Crystal record: MnFePtCo5 (Pmmm)

MnFePtCo5 was built from MnFePtNi5 (Pmmm; itself made from Ni3Fe by substitution) by replacing Ni by Co.

Method
We optimised the atoms and lattice with plane-wave PBEsol in VASP, keeping the symmetry. For comparison we relaxed it with the machine-learned potential SevenNet-0.

Computing times, on virtual CPUs of a shared server
Method | k-points | One run
PBEsol (VASP) | 10×7×7 | 3.2 min on 6 CPUs
SevenNet-0 | n/a | under 1 s on 1 CPU
One run is the wall time to compute the 8-atom cell from scratch, at fixed geometry with those k-points, plus any analysis of its bands, orbitals and charges, which differs between methods.

The density of states is a broadened average over interpolated bands, and can be 20% or more from the value at the Fermi level itself. The formation energy's elemental references include antiferromagnetic fcc Mn. The spins were started parallel, and another order may lie lower.

Structure
The crystal is orthorhombic (Pmmm). Its primitive cell in extended XYZ format, in Å:
8
Lattice="3.5203 0 0 0 5.0506 0 0 0 5.0577" pbc="T T T"
Mn 0 2.525 2.529
Fe 0 0 0
Co 0 2.525 0
Co 1.76 1.306 3.85
Co 1.76 1.306 1.208
Co 1.76 3.745 1.208
Co 1.76 3.745 3.85
Pt 0 0 2.529

Properties
Property | PBEsol | SevenNet-0
Formation energy (eV/atom) | 0.012 | −0.036
Spin moment per atom (μB) | 1.55 | n/a
Volume per atom (Å³) | 11.24 | 11.59
Bulk modulus (GPa) | n/a | 163
Density of states at E_F (states/eV per atom) | 1.47 | n/a

It has no band gap in PBEsol, and the states at the Fermi level are mainly Co d.

Stability
At 0 K, SevenNet-0 finds no imaginary vibration in a supercell of 64 atoms.